Relaxed structures: ScTlGeBr6

In ScTlGeBr6, one Tl atom in 6 was replaced by In or Pb. All runs used one cell of 54 atoms, in which the atoms and the lattice relaxed.

ScTlGeBr6 (P312), relaxed in PBEsol:
{"group": "P312", "cell": {"a": 7.01, "c": 7.008}, "sites": [["Br", "6l", 0.0141, 0.3766, 0.2803], ["Ge", "1f", "2/3", "1/3", 0.5], ["Sc", "1d", "1/3", "2/3", 0.5], ["Tl", "1a", 0, 0, 0]]}

ScTlGeBr6 (P312), relaxed in r2SCAN+rVV10:
{"group": "P312", "cell": {"a": 7.063, "c": 6.894}, "sites": [["Br", "6l", 0.0139, 0.3797, 0.2743], ["Ge", "1f", "2/3", "1/3", 0.5], ["Sc", "1d", "1/3", "2/3", 0.5], ["Tl", "1a", 0, 0, 0]]}

In substituting for Tl in ScTlGeBr6 (P312), 1 in 6, relaxed in r2SCAN:
{"group": "R32", "cell": {"a": 12.267, "c": 42.88}, "sites": [["Br", "18f", 0.0864, 0.5364, 0.7862], ["Br", "18f", 0.0869, 0.5356, 0.953], ["Br", "18f", 0.0869, 0.5359, 0.4527], ["Br", "18f", 0.0872, 0.5367, 0.2863], ["Br", "18f", 0.0873, 0.5365, 0.1193], ["Br", "18f", 0.0892, 0.5372, 0.6196], ["Ge", "18f", 0.0001, 0.6669, 0.5834], ["In", "3a", 0, 0, 0], ["Sc", "18f", 0.0001, 0.333, 0.0831], ["Tl", "3b", 0, 0, 0.5], ["Tl", "6c", 0, 0, 0.1667], ["Tl", "6c", 0, 0, 0.3333]]}

In substituting for Tl in ScTlGeBr6 (P312), 1 in 6, relaxed in PBEsol:
{"group": "R32", "cell": {"a": 12.138, "c": 41.948}, "sites": [["Br", "18f", 0.0863, 0.5366, 0.7867], ["Br", "18f", 0.0866, 0.5357, 0.9536], ["Br", "18f", 0.0867, 0.5367, 0.2869], ["Br", "18f", 0.0868, 0.5361, 0.4532], ["Br", "18f", 0.087, 0.5365, 0.1198], ["Br", "18f", 0.0893, 0.5376, 0.6201], ["Ge", "18f", 0.0001, 0.6666, 0.9168], ["In", "3a", 0, 0, 0], ["Sc", "18f", 0.0002, 0.3329, 0.0831], ["Tl", "3b", 0, 0, 0.5], ["Tl", "6c", 0, 0, 0.1667], ["Tl", "6c", 0, 0, 0.3333]]}

Pb substituting for Tl in ScTlGeBr6 (P312), 1 in 6, spin-polarized, relaxed in r2SCAN:
{"group": "R32", "cell": {"a": 12.321, "c": 41.891}, "sites": [["Br", "18f", 0.0802, 0.5305, 0.9554], ["Br", "18f", 0.0811, 0.5352, 0.7868], ["Br", "18f", 0.0856, 0.5335, 0.4518], ["Br", "18f", 0.0866, 0.5397, 0.1187], ["Br", "18f", 0.0915, 0.542, 0.2873], ["Br", "18f", 0.0987, 0.5382, 0.6229], ["Ge", "18f", 0.0008, 0.673, 0.4161], ["Pb", "3a", 0, 0, 0], ["Sc", "18f", 0.0016, 0.3365, 0.7484], ["Tl", "3b", 0, 0, 0.5], ["Tl", "6c", 0, 0, 0.1673], ["Tl", "6c", 0, 0, 0.3312]]}

Pb substituting for Tl in ScTlGeBr6 (P312), 1 in 6, spin-polarized, relaxed in PBEsol:
{"group": "R32", "cell": {"a": 12.151, "c": 41.374}, "sites": [["Br", "18f", 0.0831, 0.5321, 0.9552], ["Br", "18f", 0.0835, 0.5368, 0.787], ["Br", "18f", 0.0861, 0.5349, 0.4524], ["Br", "18f", 0.0868, 0.5389, 0.2882], ["Br", "18f", 0.0872, 0.538, 0.1192], ["Br", "18f", 0.0978, 0.5412, 0.6221], ["Ge", "18f", 0.0009, 0.6694, 0.4161], ["Pb", "3a", 0, 0, 0], ["Sc", "18f", 0.0009, 0.3364, 0.7487], ["Tl", "3b", 0, 0, 0.5], ["Tl", "6c", 0, 0, 0.1673], ["Tl", "6c", 0, 0, 0.3326]]}

Pb substituting for Tl in ScTlGeBr6 (P312), 1 in 6, spin-polarized, relaxed in r2SCAN+rVV10:
{"group": "R32", "cell": {"a": 12.262, "c": 40.693}, "sites": [["Br", "18f", 0.0793, 0.5349, 0.7886], ["Br", "18f", 0.0804, 0.5308, 0.956], ["Br", "18f", 0.0833, 0.5332, 0.4536], ["Br", "18f", 0.0845, 0.5385, 0.1205], ["Br", "18f", 0.0894, 0.5409, 0.2882], ["Br", "18f", 0.0974, 0.539, 0.6231], ["Ge", "18f", 0.0009, 0.6717, 0.4166], ["Pb", "3a", 0, 0, 0], ["Sc", "18f", 0.0009, 0.3363, 0.749], ["Tl", "3b", 0, 0, 0.5], ["Tl", "6c", 0, 0, 0.1671], ["Tl", "6c", 0, 0, 0.3315]]}
